Hexagonal KYMo2O6 from first principles

This crystal was built from RbYMn2O6 (P-6m2; itself made from BaMnO3 by substitution) by replacing Rb by K, then replacing Mn by Mo.

Structure relaxed by PBE in the program VASP. Relaxed separately: the machine-learned potential MACE-MPA-0.

Computing times, on virtual CPUs of a shared server
Method | k-points | One run
PBE (VASP) | 7×7×6 | 3.1 min on 2 CPUs
MACE-MPA-0 | n/a | under 1 s on 1 CPU
One run is the wall time to compute the 10-atom cell from scratch, at fixed geometry with those k-points, plus any analysis of its bands, orbitals and charges, which differs between methods.

A machine-learned potential finds that this structure, once disturbed, distorts and gains at least 334 meV per atom. The density of states is a broadened average over interpolated bands, and can be 20% or more from the value at the Fermi level itself. The orbitals' densities at the program's own Fermi level add up to more than the PBE density of states. Two such values in three are over 10% too low, and some by half. PBE often misses the gap of magnetic compounds like this one. The spins were started parallel, and another order may lie lower.

data_KYMo2O6
_symmetry_space_group_name_H-M 'P-6m2'
_symmetry_Int_Tables_number 187
_cell_length_a 5.5
_cell_length_b 5.5
_cell_length_c 5.146
_cell_angle_alpha 90
_cell_angle_beta 90
_cell_angle_gamma 120
loop_
_atom_site_label
_atom_site_fract_x
_atom_site_fract_y
_atom_site_fract_z
O1 0.3414 0.1707 0.5
O2 0.1583 0.3167 0
Mo1 0 0 0.2669
K1 0.3333 0.6667 0.5
Y1 0.6667 0.3333 0

At 0 K, MACE-MPA-0 finds it unstable, with imaginary vibration at the zone centre (down to 265i cm⁻¹).

Property | PBE | MACE-MPA-0
Formation energy (eV/atom) | −1.878 | n/a
Spin moment per atom (μB) | 0.20 | n/a
Volume per atom (Å³) | 13.48 | 13.64
Density of states at E_F (states/eV per atom) | 0.16 | n/a

It has no band gap in PBE, and the states at the Fermi level are mainly Mo d and O p.